Relaxed structures: Sr2MgCu3As4

In Sr2MgCu3As4, one Cu atom in 9 (5-fold site) was replaced by Mn or Au. All runs used one cell of 30 atoms, in which the atoms and the lattice relaxed.

Sr2MgCu3As4 (C222), relaxed in r2SCAN:
{"group": "C222", "cell": {"a": 6.127, "b": 6.159, "c": 10.415}, "sites": [["As", "2c", 0, 0.5, 0.5], ["As", "2d", 0, 0, 0.5], ["As", "4k", 0.25, 0.25, 0.8565], ["Cu", "2b", 0, 0.5, 0], ["Cu", "4k", 0.25, 0.25, 0.6185], ["Mg", "2a", 0, 0, 0], ["Sr", "4k", 0.25, 0.25, 0.263]]}

Sr2MgCu3As4 (C222), relaxed in PBEsol:
{"group": "C222", "cell": {"a": 6.066, "b": 6.093, "c": 10.348}, "sites": [["As", "2c", 0, 0.5, 0.5], ["As", "2d", 0, 0, 0.5], ["As", "4k", 0.25, 0.25, 0.8556], ["Cu", "2b", 0, 0.5, 0], ["Cu", "4k", 0.25, 0.25, 0.6201], ["Mg", "2a", 0, 0, 0], ["Sr", "4k", 0.25, 0.25, 0.2624]]}

Mn substituting for Cu (5-fold site) in Sr2MgCu3As4 (C222), 1 in 9, spin-polarized, relaxed in r2SCAN:
30
Lattice="4.396 4.3873 0 -4.373 8.7515 0 0 0 10.3547" pbc="T T T"
Mg 0.001 4.386 0.006
Cu -2.183 6.566 0.011
Cu 2.184 6.577 0.026
Mg -4.367 8.745 0.006
Mg 0.015 8.759 0.013
Cu -2.153 10.941 0.026
As -2.186 4.375 1.482
As 2.202 4.383 1.471
As -2.18 8.756 1.482
Sr 0.004 2.19 2.734
Sr 0.012 6.567 2.751
Sr 0.019 10.951 2.751
Cu 2.202 4.383 3.939
Cu -2.152 8.73 3.952
Cu 2.183 8.789 3.952
As -0.007 4.419 5.148
As 2.167 6.587 5.149
As -2.137 10.931 5.149
As 0.038 13.1 5.148
As -2.183 6.566 5.199
As 0.015 8.759 5.198
Mn 0.004 2.19 6.312
Cu 0.017 6.566 6.409
Cu 0.014 10.953 6.409
Sr 2.202 4.383 7.636
Sr -2.144 8.719 7.634
Sr 2.175 8.799 7.634
As 0.004 2.19 8.868
As 0.017 6.568 8.88
As 0.013 10.95 8.88

Mn substituting for Cu (5-fold site) in Sr2MgCu3As4 (C222), 1 in 9, spin-polarized, relaxed in PBEsol:
30
Lattice="4.3318 4.319 0 -4.3264 8.6327 0 0 0 10.2789" pbc="T T T"
Cu -2.162 6.475 0.017
Cu 2.166 6.483 0.013
Mg 0.004 8.634 0.015
Cu -2.158 10.786 0.013
As -2.162 4.316 1.488
As 2.167 4.318 1.461
As -2.162 8.634 1.488
Sr 0.001 2.159 2.712
Sr 0.014 6.462 2.749
Sr -0.007 10.807 2.749
Cu 2.167 4.318 3.878
Cu -2.134 8.608 3.917
Cu 2.141 8.661 3.917
As 0 0.017 5.128
As 2.147 2.161 5.131
As 0.001 4.3 5.128
As 2.186 6.476 5.131
As -2.162 6.475 5.172
As 0.004 8.634 5.168
Mn 0.001 2.159 6.237
Cu 0.018 6.462 6.37
Cu -0.01 10.807 6.37
Sr 2.167 4.318 7.602
Sr -2.137 8.61 7.583
Sr 2.144 8.659 7.583
As 0.001 2.159 8.729
As 0.012 6.471 8.802
As -0.005 10.798 8.802
Mg 0.011 0.015 10.277
Mg -0.009 4.302 10.277

Au substituting for Cu (5-fold site) in Sr2MgCu3As4 (C222), 1 in 9, relaxed in r2SCAN:
30
Lattice="4.3485 4.3592 0 -4.3856 8.7554 0 0 0 10.4965" pbc="T T T"
Mg -0.01 4.422 0.029
Cu 2.139 6.552 0.025
Cu -2.189 10.934 0.025
Mg -0.04 13.064 0.029
As 2.168 4.365 1.518
As -2.195 8.737 1.498
As 2.146 8.749 1.498
Sr -0.031 6.577 2.72
Sr -0.018 10.909 2.72
Sr -0.006 2.186 2.788
Cu 2.168 4.365 4
Cu -2.193 8.733 3.987
Cu 2.144 8.753 3.987
As -0.024 4.462 5.191
As -2.199 6.564 5.241
As 2.076 6.565 5.187
As -0.025 8.743 5.24
As -2.125 10.922 5.187
As -0.026 13.025 5.191
Cu -0.022 6.565 6.495
Cu -0.027 10.922 6.495
Au -0.006 2.186 6.623
Sr -2.194 4.385 7.726
Sr 2.168 4.365 7.731
Sr -2.204 8.742 7.726
As -0.016 6.562 8.98
As -0.033 10.924 8.98
As -0.006 2.186 9.174
Cu -2.199 6.564 10.478
Mg -0.025 8.743 10.48

Au substituting for Cu (5-fold site) in Sr2MgCu3As4 (C222), 1 in 9, relaxed in PBEsol:
30
Lattice="4.3064 4.3164 0 -4.3376 8.664 0 0 0 10.4282" pbc="T T T"
Mg -0.009 4.381 0.029
Cu 2.12 6.488 0.029
Cu -2.162 10.819 0.029
Mg -0.033 12.926 0.029
As 2.148 4.322 1.517
As -2.17 8.648 1.498
As 2.128 8.659 1.498
Sr -0.026 6.508 2.699
Sr -0.016 10.8 2.699
Sr -0.005 2.163 2.763
Cu -2.165 8.641 3.943
Cu 2.124 8.666 3.943
Cu 2.148 4.322 3.955
As -0.023 4.413 5.157
As -2.174 6.495 5.207
As 2.06 6.5 5.152
As -0.021 8.654 5.207
As -2.102 10.807 5.152
As -0.018 12.895 5.157
Cu -0.018 6.497 6.471
Cu -0.023 10.811 6.471
Au -0.005 2.163 6.578
Sr -2.172 4.342 7.684
Sr 2.148 4.322 7.691
Sr -2.176 8.649 7.684
As -0.013 6.497 8.912
As -0.028 10.811 8.912
As -0.005 2.163 9.107
Cu -2.174 6.495 10.412
Mg -0.021 8.654 10.413
